Sr2Sc (R-3m)

Sr2Sc was built from Sr2Ca (R-3m) by replacing Ca by Sc.

Method
Our DFT code relaxed the cell in r2SCAN, with our DFT code's soft PAW datasets, plane waves to 500 eV, Gaussian smearing of 0.1 eV. A copy was also relaxed with the hybrid HSE06 (our DFT code).

Computing times, on virtual CPUs of a shared AMD EPYC server
Method | k-points | One run
r2SCAN (our DFT code) | 10×10×10 | 41 s on 1 CPU
OFR2 (VASP) | 10×10×10 | not given
r2SCAN+SOC (our DFT code) | 10×10×10 | 2.2 min on 2 CPUs
HSE06 (our DFT code) | 8×8×8 | 31 s on 6 CPUs
HISS (our DFT code) | 8×8×8 | 32 s on 6 CPUs
One run is the wall time to compute the 3-atom cell from scratch, at fixed geometry with those k-points, plus any analysis of its bands, orbitals and charges, which differs between methods.

A machine-learned potential finds that this structure, once disturbed, distorts and gains at least 96 meV per atom. The plasma energy is the unscreened one, from the bands' slopes on the Fermi surface, which was sampled on a fine grid of its own, and not on the k-mesh. It is not the plasmon's energy, which is shifted by transitions between bands. Among metals that have been measured, Drude fits to optical data mostly come within 10% of such values for simple and noble metals. They are up to about 40% lower for transition metals and their compounds, and lower still for strongly correlated ones. The mean over directions is a root mean square. The product ρλ of resistivity and mean free path follows from the Fermi surface alone, which was sampled on a fine grid of its own, and not on the k-mesh. It assumes one mean free path λ for all electrons, and gives neither ρ nor λ by itself. The smaller it is, the less resistivity a thin film's or wire's surfaces add. As a guide to real films it is rough: among metals that have been measured, fits to resistivity against thickness match it for some, and are larger for most, at times tenfold. The mean over directions is a harmonic one. HSE06 tends to make a metal's bands too wide and its moments too large, so a GGA is often nearer to measurement.

Properties
Property | r2SCAN | HSE06
Formation energy (eV/atom) | 0.358 | 0.374
Volume per atom (Å³) | 42.27 | 42.71
Drude plasma energy (mean over directions), in eV | 2.23 | n/a
Resistivity times mean free path, ρλ (mean over directions), in 10⁻¹⁶ Ω m² | 18.6 | n/a

It has no band gap in r2SCAN, and the states at the Fermi level are mainly Sc d and Sr d. It has none in HSE06 or HISS either. PBEsol in our DFT code disagrees on the volume per atom, giving 38.92 Å³.

Stability
At 0 K, PBEsol in our DFT code finds no imaginary vibration at the zone centre, though the machine-learned potential PET-MAD-S 1.6 finds it unstable, with imaginary vibration in a supercell of 48 atoms (down to 42i cm⁻¹). In r2SCAN it is unstable against its elements.

Structure
The crystal is trigonal, R-3m (No. 166, hexagonal axes), with a = 3.933 Å, c = 28.393 Å. Its sites are Sc 3a (0, 0, 0); Sr 6c (0, 0, 0.2310).